Crystal record: AlTa2C3 (Cmcm)

This crystal was derived from HfTa2C3 (Cmcm; itself made from TaC by substitution) by replacing Hf by Al.

VASP relaxed the cell in PBEsol, with PBE PAW potentials (C, Al, Ta_pv), a 520 eV cutoff, Gaussian smearing of 0.1 eV. A copy was also relaxed with the machine-learned potential PET-OMat-S and LDA (GPAW).

Computing times, on virtual CPUs of a shared server
Method | k-points | One run
PBEsol (VASP) | 7×7×7 | not given
LDA (GPAW) | 7×7×7 | 3 min on 4 CPUs
r2SCAN+rVV10 (VASP) | 7×7×7 | not given
PET-OMat-S | n/a | under 1 s on 1 CPU
One run is the wall time to compute the 12-atom cell from scratch, at fixed geometry with those k-points, plus any analysis of its bands, orbitals and charges, which differs between methods.

The density of states is a broadened average over interpolated bands, and can be 20% or more from the value at the Fermi level itself. The formation energy's elemental references include diamond-cubic C.

Formation energy (eV/atom): PBEsol gives −0.359, PET-OMat-S gives −0.319, LDA gives −0.370
Volume per atom (Å³): PBEsol gives 10.56, PET-OMat-S gives 10.83, LDA gives 10.32
Bulk modulus (GPa): PET-OMat-S gives 272
Density of states within 0.4 eV of E_F (states/eV per atom): PBEsol gives 0.20, LDA gives 0.20

It has no band gap in PBEsol, and the states at the Fermi level are mainly Ta d and C p.

At 0 K, PET-OMat-S finds no imaginary vibration in a supercell of 24 atoms.

The crystal is orthorhombic (Cmcm). Its primitive cell in extended XYZ format, in Å:
12
Lattice="2.1939 -6.5955 0 2.1939 6.5955 0 0 0 4.38" pbc="T T T"
C 2.194 5.518 1.095
C 2.194 1.111 1.095
C 2.194 -3.346 1.095
C 2.194 -1.111 3.285
C 2.194 -5.518 3.285
C 2.194 3.346 3.285
Al 2.194 5.556 3.285
Al 2.194 -5.556 1.095
Ta 2.194 -3.288 3.285
Ta 2.194 1.083 3.285
Ta 2.194 3.288 1.095
Ta 2.194 -1.083 1.095